Relaxed structures: In3GaN4

In In3GaN4, every Ga atom was replaced by Al or Sc. Each began in the structure of In3GaN4, and the atoms and the lattice relaxed within its symmetry.

In3ScN4 (R3m), relaxed in PBEsol:
{"group": "R3m", "cell": {"a": 3.507, "c": 34.105}, "sites": [["In", "3a", 0, 0, 0.0014], ["In", "3a", 0, 0, 0.2501], ["In", "3a", 0, 0, 0.4984], ["N", "3a", 0, 0, 0.1869], ["N", "3a", 0, 0, 0.4347], ["N", "3a", 0, 0, 0.6898], ["N", "3a", 0, 0, 0.9382], ["Sc", "3a", 0, 0, 0.7506]]}

In3AlN4 (R3m), held on the lattice of In3GaN4, relaxed in PBEsol:
{"group": "R3m", "cell": {"a": 3.439, "c": 33.872}, "sites": [["Al", "3a", 0, 0, 0.749], ["In", "3a", 0, 0, 0.0036], ["In", "3a", 0, 0, 0.25], ["In", "3a", 0, 0, 0.4961], ["N", "3a", 0, 0, 0.1863], ["N", "3a", 0, 0, 0.4312], ["N", "3a", 0, 0, 0.6937], ["N", "3a", 0, 0, 0.9401]]}
